Crystal record: V5B2Si (I4/mcm)

The starting structure is Materials Project mp-10126.

Method
VASP relaxed the atoms and the lattice in PBE, with PBE PAW potentials (B, Si, V_pv), a 520 eV cutoff, Gaussian smearing of 0.1 eV and 6×6×6 k-points along the computed cell's own vectors. The spins are collinear and spin–orbit coupling is left out, so no moment has an orbital part. An atom's moment is the part within a sphere round it, so the atoms' moments needn't add up to the cell's.

Computing times, on virtual CPUs of a shared Intel Xeon server
Method | k-points | Work | Runs | Total CPU time
PBE (VASP) | 6×6×6 | 1 cell of 16 atoms, relaxed | 4 | 2.6 h
A total includes any relaxation, mostly from another method's geometry, and further runs for band edges, spin states, other properties or references, whose cells and meshes can differ.

The PBE formation energy is against the pure elements, each relaxed by the same method, and has no fitted corrections. In a test on known compounds, such values lay typically 0.05 eV per atom from measured enthalpies, and over 0.18 in one case of ten. It doesn't show whether the crystal is stable against other compounds.

Results
Net spin moment of the 16-atom cell: PBE gives 0.00 μB
Formation energy: PBE gives −0.694 eV/atom
Volume: PBE gives 11.24 Å³ per atom

In PBE the state given has no atom with a moment of 0.1 μB or more, and no gap or one of under 0.1 eV. Its spins started with sizes of 2.5 μB on V. The crystal was first relaxed from a start with parallel spins, and two other patterns of signs were then tried at that geometry. Both ended with much the same moments as the first. An order that wasn't tried may lie lower. The relaxation kept the symmetry of the atoms and their starting spins. Any distortions of under 0.02 Å were then averaged out.

Structure
The crystal is tetragonal (I4/mcm). Its 16-atom cell in POSCAR format:
V5B2Si
1.0
-2.8903 2.8903 5.3831
2.8903 -2.8903 5.3831
2.8903 2.8903 -5.3831
B Si V
4 2 10
Direct
0.1149 0.6149 0.7299
0.6149 0.8851 0.5
0.3851 0.1149 0.5
0.8851 0.3851 0.2701
0.75 0.75 0
0.25 0.25 0
0.0327 0.1934 0.5
0.5327 0.0327 0.8393
0.1934 0.6934 0.1607
0.4673 0.9673 0.1607
0.6934 0.5327 0.5
0.9673 0.8066 0.5
0.3066 0.4673 0.5
0.8066 0.3066 0.8393
0.5 0.5 0
0 0 0

Spin moments in μB, in the same order of atoms:
PBE: 0.00 0.00 0.00 0.00 0.00 0.00 0.00 0.00 0.00 0.00 0.00 0.00 0.00 0.00 0.00 0.00

Experiment
The measured lattice constant a is 5.81 Å (Kudielka et al., 1958), while PBE gives 5.781 Å. The measured lattice constant c is 10.79 Å (Kudielka et al., 1958), while PBE gives 10.766 Å.